Relaxed structures: MnTiF6

Biaxial strain was applied to MnTiF6 in the (010) plane. Positive strain is tensile. The atoms and the rest of the lattice relaxed, so that the only stress is the imposed one.

MnTiF6 (P-1), -1% biaxial strain in the (010) plane, spin-polarized, relaxed in PBEsol:
{"group": "P-1", "cell": {"a": 5.361, "b": 5.367, "c": 5.476, "alpha": 61.22, "beta": 61.26, "gamma": 60.09}, "sites": [["F", "2i", 0.1782, 0.7435, 0.73], ["F", "2i", 0.2702, 0.6506, 0.2552], ["F", "2i", 0.3415, 0.1855, 0.7383], ["Mn", "1a", 0, 0, 0], ["Ti", "1h", 0.5, 0.5, 0.5]]}

MnTiF6 (P-1), -1% biaxial strain in the (010) plane, spin-polarized, relaxed in r2SCAN:
{"group": "P-1", "cell": {"a": 5.19, "b": 5.201, "c": 5.463, "alpha": 62.19, "beta": 62.14, "gamma": 60.17}, "sites": [["F", "2i", 0.1505, 0.7373, 0.7331], ["F", "2i", 0.2678, 0.6207, 0.2604], ["F", "2i", 0.3756, 0.1547, 0.7353], ["Mn", "1a", 0, 0, 0], ["Ti", "1h", 0.5, 0.5, 0.5]]}

MnTiF6 (P-1), -2% biaxial strain in the (010) plane, spin-polarized, relaxed in PBEsol:
{"group": "P-1", "cell": {"a": 5.291, "b": 5.305, "c": 5.42, "alpha": 61.81, "beta": 61.81, "gamma": 60.24}, "sites": [["F", "2i", 0.1662, 0.7442, 0.7291], ["F", "2i", 0.2718, 0.6385, 0.2526], ["F", "2i", 0.3518, 0.1761, 0.7377], ["Mn", "1a", 0, 0, 0], ["Ti", "1h", 0.5, 0.5, 0.5]]}

MnTiF6 (P-1), -2% biaxial strain in the (010) plane, spin-polarized, relaxed in r2SCAN:
{"group": "P-1", "cell": {"a": 5.118, "b": 5.144, "c": 5.409, "alpha": 62.89, "beta": 62.75, "gamma": 60.32}, "sites": [["F", "2i", 0.1408, 0.7386, 0.7314], ["F", "2i", 0.2695, 0.6107, 0.2575], ["F", "2i", 0.3827, 0.149, 0.7347], ["Mn", "1a", 0, 0, 0], ["Ti", "1h", 0.5, 0.5, 0.5]]}

MnTiF6 (P-1), -3% biaxial strain in the (010) plane, spin-polarized, relaxed in PBEsol (doubtful):
{"group": "P-1", "cell": {"a": 5.218, "b": 5.243, "c": 5.365, "alpha": 62.47, "beta": 62.41, "gamma": 60.41}, "sites": [["F", "2i", 0.155, 0.7448, 0.728], ["F", "2i", 0.2731, 0.6274, 0.2499], ["F", "2i", 0.3609, 0.1679, 0.7369], ["Mn", "1a", 0, 0, 0], ["Ti", "1h", 0.5, 0.5, 0.5]]}

MnTiF6 (P-1), -3% biaxial strain in the (010) plane, spin-polarized, relaxed in r2SCAN:
{"group": "P-1", "cell": {"a": 5.049, "b": 5.093, "c": 5.356, "alpha": 63.6, "beta": 63.36, "gamma": 60.43}, "sites": [["F", "2i", 0.1317, 0.74, 0.7297], ["F", "2i", 0.2709, 0.6017, 0.2545], ["F", "2i", 0.3889, 0.1445, 0.734], ["Mn", "1a", 0, 0, 0], ["Ti", "1h", 0.5, 0.5, 0.5]]}

MnTiF6 (P-1), -3% biaxial strain in the (010) plane, other dimensions held, spin-polarized, relaxed in PBEsol:
{"group": "P-1", "cell": {"a": 5.263, "b": 5.347, "c": 5.366, "alpha": 61.14, "beta": 89.94, "gamma": 60.52}, "sites": [["F", "2i", 0.1589, 0.0879, 0.2771], ["F", "2i", 0.281, 0.0847, 0.7563], ["F", "2i", 0.3499, 0.47, 0.259], ["Mn", "1a", 0, 0, 0], ["Ti", "1f", 0.5, 0, 0.5]]}

MnTiF6 (P-1), -3% biaxial strain in the (010) plane, other dimensions held, spin-polarized, relaxed in r2SCAN:
{"group": "P-1", "cell": {"a": 5.104, "b": 5.185, "c": 5.351, "alpha": 62.04, "beta": 89.99, "gamma": 60.53}, "sites": [["F", "2i", 0.1347, 0.121, 0.271], ["F", "2i", 0.2762, 0.1169, 0.7478], ["F", "2i", 0.3831, 0.4664, 0.2615], ["Mn", "1a", 0, 0, 0], ["Ti", "1f", 0.5, 0, 0.5]]}
